Relaxed structures: Ca2Mg2OF6

Biaxial strain was applied to Ca2Mg2OF6 in the (001) plane. Positive strain is tensile. Indices refer to the conventional cell of the ordered crystal (Pmmn). The atoms and the rest of the lattice relaxed, so that the only stress is the imposed one.

Ca2Mg2OF6 (Pmmn), -2% biaxial strain in the (001) plane, relaxed in PBEsol (VASP):
{"group": "Pmmn", "origin": 2, "cell": {"a": 6.879, "b": 7.292, "c": 5.269}, "sites": [["Ca", "4e", 0.25, 0.5035, 0.9405], ["F", "2b", 0.25, 0.75, 0.2084], ["F", "2b", 0.25, 0.75, 0.6687], ["F", "8g", 0.0414, 0.0493, 0.2661], ["Mg", "4f", 0.0022, 0.75, 0.4699], ["O", "2a", 0.25, 0.25, 0.7101]]}

Ca2Mg2OF6 (Pmmn), -1% biaxial strain in the (001) plane, relaxed in PBEsol (VASP):
{"group": "Pmmn", "origin": 2, "cell": {"a": 6.949, "b": 7.366, "c": 5.233}, "sites": [["Ca", "4e", 0.25, 0.5033, 0.9401], ["F", "2b", 0.25, 0.75, 0.2078], ["F", "2b", 0.25, 0.75, 0.6695], ["F", "8g", 0.0405, 0.0499, 0.265], ["Mg", "4f", 0.0017, 0.75, 0.4715], ["O", "2a", 0.25, 0.25, 0.7089]]}

Ca2Mg2OF6 (Pmmn), +1% biaxial strain in the (001) plane, relaxed in PBEsol (VASP):
{"group": "Pmmn", "origin": 2, "cell": {"a": 7.09, "b": 7.515, "c": 5.162}, "sites": [["Ca", "4e", 0.25, 0.5031, 0.9391], ["F", "2b", 0.25, 0.75, 0.2059], ["F", "2b", 0.25, 0.75, 0.6708], ["F", "8g", 0.0389, 0.0516, 0.2627], ["Mg", "4f", 0.0003, 0.75, 0.4752], ["O", "2a", 0.25, 0.25, 0.7064]]}

Ca2Mg2OF6 (Pmmn), +2% biaxial strain in the (001) plane, relaxed in PBEsol (VASP):
{"group": "Pmmn", "origin": 2, "cell": {"a": 7.16, "b": 7.59, "c": 5.127}, "sites": [["Ca", "4e", 0.25, 0.5031, 0.9386], ["F", "2b", 0.25, 0.75, 0.2046], ["F", "2b", 0.25, 0.75, 0.6711], ["F", "8g", 0.0381, 0.0526, 0.2614], ["Mg", "4f", 0.0005, 0.25, 0.5227], ["O", "2a", 0.25, 0.25, 0.7051]]}

Ca2Mg2OF6 (Pmmn), +2% biaxial strain in the (001) plane, other dimensions held, relaxed in PBEsol (VASP):
{"group": "Pmmn", "origin": 2, "cell": {"a": 7.16, "b": 7.59, "c": 5.197}, "sites": [["Ca", "4e", 0.25, 0.5035, 0.9387], ["F", "2b", 0.25, 0.75, 0.2033], ["F", "2b", 0.25, 0.75, 0.6684], ["F", "8g", 0.0381, 0.053, 0.2608], ["Mg", "4f", 0.0013, 0.25, 0.5213], ["O", "2a", 0.25, 0.25, 0.7049]]}
